Orthorhombic Li2SiSe3 from first principles

This crystal was modelled from Cu2GeSe3 (Imm2) by replacing Cu by Li, then replacing Ge by Si.

Method
HSE06: hybrid DFT (our DFT code), gave the structure
r2SCAN: meta-GGA DFT (our DFT code), relaxed for itself
SevenNet-0: machine-learned potential, relaxed for itself
LAK: meta-GGA DFT (VASP), relaxed for itself

Computing times, on virtual CPUs of a shared AMD EPYC server
Method | k-points | One run
HSE06 (our DFT code) | 4×4×4 | 62 s on 1 CPU
r2SCAN (our DFT code) | 6×6×6 | 49 s on 1 CPU
LAK (VASP) | 6×6×6 | not given
B3LYP (our DFT code) | 4×4×4 | 69 s on 1 CPU
SevenNet-0 | n/a | under 1 s on 1 CPU
One run is the wall time to compute the 6-atom cell from scratch, at fixed geometry with those k-points, plus any analysis of its bands, orbitals and charges, which differs between methods. Semilocal runs correct the energies, forces and stresses of HSE06 (our DFT code) and B3LYP (our DFT code) for a coarse k-mesh, and a single run's time leaves them out.

The HSE06 k-mesh is coarse, which can put its gap about 0.05 eV off.

Properties
Property | HSE06 | r2SCAN | SevenNet-0 | LAK
Band gap (eV) | 1.83 | 1.29 | n/a | 1.45
Formation energy (eV/atom) | −0.960 | −0.985 | −0.869 | −0.950
Volume per atom (Å³) | 22.68 | 22.70 | 23.48 | 23.16
Bulk modulus (GPa) | n/a | n/a | 27 | n/a
Harmonic-mean electron mass (m_e) | n/a | 0.396 | n/a | 0.407
Harmonic-mean hole mass (m_e) | n/a | 0.88 | n/a | 0.95
Shear modulus (GPa) | n/a | n/a | 10 | n/a
Debye temperature from elasticity (K) | n/a | n/a | 202 | n/a
Highest TO phonon at Γ (cm⁻¹) | 487 | 482 | 434 | n/a

In HSE06 the gap is direct.

Stability
At 0 K, HSE06 finds no imaginary vibration at the zone centre, though PBEsol in our DFT code finds almost no stiffness against one strain.

Structure
Orthorhombic, Imm2 (No. 44), with a = 3.805 Å, b = 11.973 Å, c = 5.973 Å
Li 4d (0, 0.3349, 0.001)
Si 2a (0, 0, 0.041)
Se 2b (0, 1/2, 0.295), 4d (0, 0.1578, 0.235)

Li has 4 Se at 2.48 to 2.64 Å; Si has 4 Se at 2.21 to 2.40 Å.